Relaxed structures: ScGaN2

A uniaxial stress strained ScGaN2 along [100]. Positive strain is tensile. Indices refer to the conventional cell of the ordered crystal (P4/mmm). On the cubic axes of the simpler crystal in which Sc and Ga aren't told apart, [100] is of the type <110>. The atoms and the rest of the lattice relaxed, so that the only stress is the imposed one.

ScGaN2 (P4/mmm), unstable to distortion according to a learned potential, relaxed in r2SCAN (VASP):
{"group": "P4/mmm", "cell": {"a": 3.102, "c": 4.406}, "sites": [["Ga", "1d", 0.5, 0.5, 0.5], ["N", "1b", 0, 0, 0.5], ["N", "1c", 0.5, 0.5, 0], ["Sc", "1a", 0, 0, 0]]}

ScGaN2 (P4/mmm), unstable to distortion according to a learned potential, relaxed in WC (GPAW):
{"group": "P4/mmm", "cell": {"a": 3.089, "c": 4.398}, "sites": [["Ga", "1d", 0.5, 0.5, 0.5], ["N", "1b", 0, 0, 0.5], ["N", "1c", 0.5, 0.5, 0], ["Sc", "1a", 0, 0, 0]]}

ScGaN2 (P4/mmm), -0.8% uniaxial strain along [100], relaxed in r2SCAN (VASP):
{"group": "Pmmm", "cell": {"a": 3.077, "b": 3.103, "c": 4.419}, "sites": [["Ga", "1h", 0.5, 0.5, 0.5], ["N", "1c", 0, 0, 0.5], ["N", "1f", 0.5, 0.5, 0], ["Sc", "1a", 0, 0, 0]]}

ScGaN2 (P4/mmm), -0.8% uniaxial strain along [100], relaxed in PBEsol (VASP):
{"group": "Pmmm", "cell": {"a": 3.061, "b": 3.087, "c": 4.409}, "sites": [["Ga", "1h", 0.5, 0.5, 0.5], ["N", "1c", 0, 0, 0.5], ["N", "1f", 0.5, 0.5, 0], ["Sc", "1a", 0, 0, 0]]}

ScGaN2 (P4/mmm), -0.8% uniaxial strain along [100], relaxed in LDA (CP2K):
{"group": "Pmmm", "cell": {"a": 3.036, "b": 3.062, "c": 4.376}, "sites": [["Ga", "1h", 0.5, 0.5, 0.5], ["N", "1c", 0, 0, 0.5], ["N", "1f", 0.5, 0.5, 0], ["Sc", "1a", 0, 0, 0]]}

ScGaN2 (P4/mmm), -1.6% uniaxial strain along [100], relaxed in r2SCAN (VASP):
{"group": "Pmmm", "cell": {"a": 3.052, "b": 3.104, "c": 4.432}, "sites": [["Ga", "1h", 0.5, 0.5, 0.5], ["N", "1c", 0, 0, 0.5], ["N", "1f", 0.5, 0.5, 0], ["Sc", "1a", 0, 0, 0]]}

ScGaN2 (P4/mmm), -1.6% uniaxial strain along [100], relaxed in PBEsol (VASP):
{"group": "Pmmm", "cell": {"a": 3.036, "b": 3.089, "c": 4.422}, "sites": [["Ga", "1h", 0.5, 0.5, 0.5], ["N", "1c", 0, 0, 0.5], ["N", "1f", 0.5, 0.5, 0], ["Sc", "1a", 0, 0, 0]]}

ScGaN2 (P4/mmm), -1.6% uniaxial strain along [100], relaxed in LDA (CP2K):
{"group": "Pmmm", "cell": {"a": 3.012, "b": 3.064, "c": 4.389}, "sites": [["Ga", "1h", 0.5, 0.5, 0.5], ["N", "1c", 0, 0, 0.5], ["N", "1f", 0.5, 0.5, 0], ["Sc", "1a", 0, 0, 0]]}

ScGaN2 (P4/mmm), -2.4% uniaxial strain along [100], relaxed in r2SCAN (VASP):
{"group": "Pmmm", "cell": {"a": 3.027, "b": 3.105, "c": 4.445}, "sites": [["Ga", "1h", 0.5, 0.5, 0.5], ["N", "1c", 0, 0, 0.5], ["N", "1f", 0.5, 0.5, 0], ["Sc", "1a", 0, 0, 0]]}

ScGaN2 (P4/mmm), -2.4% uniaxial strain along [100], relaxed in PBEsol (VASP):
{"group": "Pmmm", "cell": {"a": 3.012, "b": 3.091, "c": 4.436}, "sites": [["Ga", "1h", 0.5, 0.5, 0.5], ["N", "1c", 0, 0, 0.5], ["N", "1f", 0.5, 0.5, 0], ["Sc", "1a", 0, 0, 0]]}

ScGaN2 (P4/mmm), -2.4% uniaxial strain along [100], relaxed in WC (GPAW):
{"group": "Pmmm", "cell": {"a": 3.015, "b": 3.096, "c": 4.434}, "sites": [["Ga", "1h", 0.5, 0.5, 0.5], ["N", "1c", 0, 0, 0.5], ["N", "1f", 0.5, 0.5, 0], ["Sc", "1a", 0, 0, 0]]}

ScGaN2 (P4/mmm), -2.4% uniaxial strain along [100], relaxed in LDA (CP2K):
{"group": "Pmmm", "cell": {"a": 2.987, "b": 3.067, "c": 4.402}, "sites": [["Ga", "1h", 0.5, 0.5, 0.5], ["N", "1c", 0, 0, 0.5], ["N", "1f", 0.5, 0.5, 0], ["Sc", "1a", 0, 0, 0]]}

ScGaN2 (P4/mmm), -2.4% uniaxial strain along [100], other dimensions held, relaxed in r2SCAN (VASP):
{"group": "Pmmm", "cell": {"a": 3.027, "b": 3.102, "c": 4.406}, "sites": [["Ga", "1h", 0.5, 0.5, 0.5], ["N", "1c", 0, 0, 0.5], ["N", "1f", 0.5, 0.5, 0], ["Sc", "1a", 0, 0, 0]]}

ScGaN2 (P4/mmm), -2.4% uniaxial strain along [100], other dimensions held, relaxed in PBEsol (VASP):
{"group": "Pmmm", "cell": {"a": 3.012, "b": 3.086, "c": 4.396}, "sites": [["Ga", "1h", 0.5, 0.5, 0.5], ["N", "1c", 0, 0, 0.5], ["N", "1f", 0.5, 0.5, 0], ["Sc", "1a", 0, 0, 0]]}

ScGaN2 (P4/mmm), -2.4% uniaxial strain along [100], other dimensions held, relaxed in LDA (CP2K):
{"group": "Pmmm", "cell": {"a": 2.987, "b": 3.061, "c": 4.363}, "sites": [["Ga", "1h", 0.5, 0.5, 0.5], ["N", "1c", 0, 0, 0.5], ["N", "1f", 0.5, 0.5, 0], ["Sc", "1a", 0, 0, 0]]}
